Computed properties of Zr2TaNbC2N2 (Pm)

This crystal was built from ZrNbCN (R3m; itself made from NbN by substitution) by making a 1 + 1 superlattice of Nb and Ta (11-20) planes.

VASP relaxed the cell in PBEsol, with PBE PAW potentials (C, N, Zr_sv, Nb_sv, Ta_pv), a 520 eV cutoff, Gaussian smearing of 0.1 eV. A copy was also relaxed with the machine-learned potential PET-OMat-S.

Computing times, on virtual CPUs of a shared server
Method | k-points | One run
PBEsol (VASP) | 13×8×8 | 2.9 min on 4 CPUs
r2SCAN (VASP) | 13×8×8 | 4.5 min on 8 CPUs
PET-OMat-S | n/a | under 1 s on 1 CPU
One run is the wall time to compute the 8-atom cell from scratch, at fixed geometry with those k-points, plus any analysis of its bands, orbitals and charges, which differs between methods.

The density of states is a broadened average over interpolated bands, and can be 20% or more from the value at the Fermi level itself. The formation energy's elemental references include diamond-cubic C.

Property | PBEsol | PET-OMat-S
Formation energy (eV/atom) | −1.238 | −1.133
Volume per atom (Å³) | 11.46 | 11.81
Bulk modulus (GPa) | n/a | 256
Density of states within 0.4 eV of E_F (states/eV per atom) | 0.31 | n/a

It has no band gap in PBEsol, and the states at the Fermi level are mainly Nb d, Zr d and Ta d.

At 0 K, PET-OMat-S finds no imaginary vibration in a supercell of 16 atoms.

{"space_group": "Pm (No. 6)", "abc_angstrom": [5.515, 3.184, 5.535], "angles": [90, 109.36, 90], "sites": [["C", "1a", 0.9975, 0, 0.9885], ["C", "1b", 0.4946, 0.5, 0.9881], ["N", "1a", 0.4994, 0, 0.5092], ["N", "1b", 0.0073, 0.5, 0.5109], ["Zr", "1a", 0.748, 0, 0.2444], ["Zr", "1b", 0.2477, 0.5, 0.2433], ["Ta", "1a", 0.2531, 0, 0.7573], ["Nb", "1b", 0.7523, 0.5, 0.7583]]}